Relaxed structures: NbMoN

Films of NbMoN with (11-20) faces were cut to different thicknesses. Each has the bulk's composition, and bare surfaces. The in-plane lattice was held at the bulk's, and all atoms relaxed.

The (11-20) surface of NbMoN (P3m1), 4.6 Å film, relaxed in r2SCAN (VASP):
9
Lattice="4.7161 0 0 0 5.3459 0 0 0 16.0815" pbc="T T F"
N 2.37 2.681 6.449
Nb 3.529 4.302 6.614
Mo 1.221 1.053 6.803
Nb 3.554 1.787 8.041
Mo 1.026 3.621 8.041
N 2.403 5.249 8.041
Mo 1.221 1.053 9.279
Nb 3.529 4.302 9.467
N 2.37 2.681 9.632

The (11-20) surface of NbMoN (P3m1), 4.6 Å film, relaxed in PBEsol (VASP):
9
Lattice="4.6496 0 0 0 5.3374 0 0 0 16.0815" pbc="T T F"
N 2.311 2.675 6.429
Nb 3.461 4.295 6.631
Mo 1.204 1.047 6.779
Nb 3.522 1.784 8.041
Mo 1.1 3.585 8.041
N 2.348 5.284 8.041
Mo 1.204 1.047 9.303
Nb 3.461 4.295 9.451
N 2.311 2.675 9.652

The (11-20) surface of NbMoN (P3m1), 6.2 Å film, relaxed in r2SCAN (VASP):
12
Lattice="4.7161 0 0 0 5.3459 0 0 0 17.6223" pbc="T T F"
N 2.286 2.643 6.478
Nb 3.665 4.172 6.53
Mo 1.086 1.137 6.934
N 2.551 5.266 7.726
Mo 1.074 3.73 7.872
Nb 3.487 1.763 8.107
Nb 3.487 4.436 9.515
Mo 1.074 1.057 9.75
N 2.551 2.593 9.896
Mo 1.086 3.81 10.688
Nb 3.665 1.499 11.092
N 2.286 5.316 11.144

The (11-20) surface of NbMoN (P3m1), 6.2 Å film, relaxed in PBEsol (VASP):
12
Lattice="4.6496 0 0 0 5.3374 0 0 0 17.6223" pbc="T T F"
N 2.272 2.671 6.496
Nb 3.58 4.222 6.604
Mo 1.119 1.106 6.854
N 2.405 5.275 7.873
Nb 3.482 1.73 8.048
Mo 1.092 3.676 7.956
Nb 3.482 4.399 9.574
Mo 1.092 1.008 9.666
N 2.405 2.606 9.75
Mo 1.119 3.775 10.769
Nb 3.58 1.553 11.018
N 2.272 0.003 11.126

The (11-20) surface of NbMoN (P3m1), 7.7 Å film, relaxed in r2SCAN (VASP):
15
Lattice="4.7161 0 0 0 5.3459 0 0 0 19.1631" pbc="T T F"
N 2.343 2.689 6.45
Nb 3.59 4.274 6.656
Mo 1.166 1.108 6.797
Nb 3.583 1.748 7.983
Mo 1.091 3.616 7.973
N 2.336 5.314 7.973
Mo 1.24 0.935 9.582
N 2.406 2.615 9.582
Nb 3.505 4.394 9.582
Nb 3.583 1.748 11.18
Mo 1.091 3.616 11.191
N 2.336 5.314 11.19
Mo 1.166 1.108 12.366
Nb 3.59 4.274 12.507
N 2.343 2.689 12.713

The (11-20) surface of NbMoN (P3m1), 7.7 Å film, relaxed in PBEsol (VASP):
15
Lattice="4.6496 0 0 0 5.3374 0 0 0 19.1631" pbc="T T F"
N 2.302 2.673 6.385
Nb 3.457 4.267 6.631
Mo 1.194 1.095 6.782
Nb 3.509 1.783 8.012
Mo 1.143 3.555 8.049
N 2.302 5.311 7.999
Mo 1.203 0.908 9.582
N 2.341 2.656 9.582
Nb 3.513 4.437 9.582
Mo 1.143 3.555 11.114
Nb 3.509 1.783 11.151
N 2.302 5.311 11.164
Mo 1.194 1.095 12.381
Nb 3.457 4.267 12.532
N 2.302 2.673 12.778
